Relaxed structures: Nb8V

A uniaxial stress strained Nb8V along [001]. Positive strain is tensile. The atoms and the rest of the lattice relaxed, so that the only stress is the imposed one.

Nb8V (I4/mmm), -0.8% uniaxial strain along [001], relaxed in r2SCAN (VASP):
{"group": "I4/mmm", "cell": {"a": 9.841, "c": 3.245}, "sites": [["Nb", "8h", 0.1616, 0.1616, 0.5], ["Nb", "8i", 0, 0.3303, 0], ["V", "2a", 0, 0, 0]]}

Nb8V (I4/mmm), -0.8% uniaxial strain along [001], relaxed in PBEsol (VASP):
{"group": "I4/mmm", "cell": {"a": 9.753, "c": 3.209}, "sites": [["Nb", "8h", 0.162, 0.162, 0.5], ["Nb", "8i", 0, 0.3306, 0], ["V", "2a", 0, 0, 0]]}

Nb8V (I4/mmm), -1.6% uniaxial strain along [001], relaxed in r2SCAN (VASP):
{"group": "I4/mmm", "cell": {"a": 9.87, "c": 3.219}, "sites": [["Nb", "8h", 0.1616, 0.1616, 0.5], ["Nb", "8i", 0, 0.3303, 0], ["V", "2a", 0, 0, 0]]}

Nb8V (I4/mmm), -1.6% uniaxial strain along [001], relaxed in PBEsol (VASP):
{"group": "I4/mmm", "cell": {"a": 9.78, "c": 3.183}, "sites": [["Nb", "8h", 0.162, 0.162, 0.5], ["Nb", "8i", 0, 0.3306, 0], ["V", "2a", 0, 0, 0]]}

Nb8V (I4/mmm), -2.4% uniaxial strain along [001], relaxed in r2SCAN (VASP):
{"group": "I4/mmm", "cell": {"a": 9.901, "c": 3.192}, "sites": [["Nb", "8h", 0.1616, 0.1616, 0.5], ["Nb", "8i", 0, 0.3302, 0], ["V", "2a", 0, 0, 0]]}

Nb8V (I4/mmm), -2.4% uniaxial strain along [001], relaxed in PBEsol (VASP):
{"group": "I4/mmm", "cell": {"a": 9.81, "c": 3.157}, "sites": [["Nb", "8h", 0.162, 0.162, 0.5], ["Nb", "8i", 0, 0.3306, 0], ["V", "2a", 0, 0, 0]]}

Nb8V (I4/mmm), -2.4% uniaxial strain along [001], other dimensions held, relaxed in r2SCAN (VASP):
{"group": "I4/mmm", "cell": {"a": 9.813, "c": 3.192}, "sites": [["Nb", "8h", 0.1617, 0.1617, 0.5], ["Nb", "8i", 0, 0.3304, 0], ["V", "2a", 0, 0, 0]]}

Nb8V (I4/mmm), -2.4% uniaxial strain along [001], other dimensions held, relaxed in PBEsol (VASP):
{"group": "I4/mmm", "cell": {"a": 9.726, "c": 3.157}, "sites": [["Nb", "8h", 0.1621, 0.1621, 0.5], ["Nb", "8i", 0, 0.3306, 0], ["V", "2a", 0, 0, 0]]}
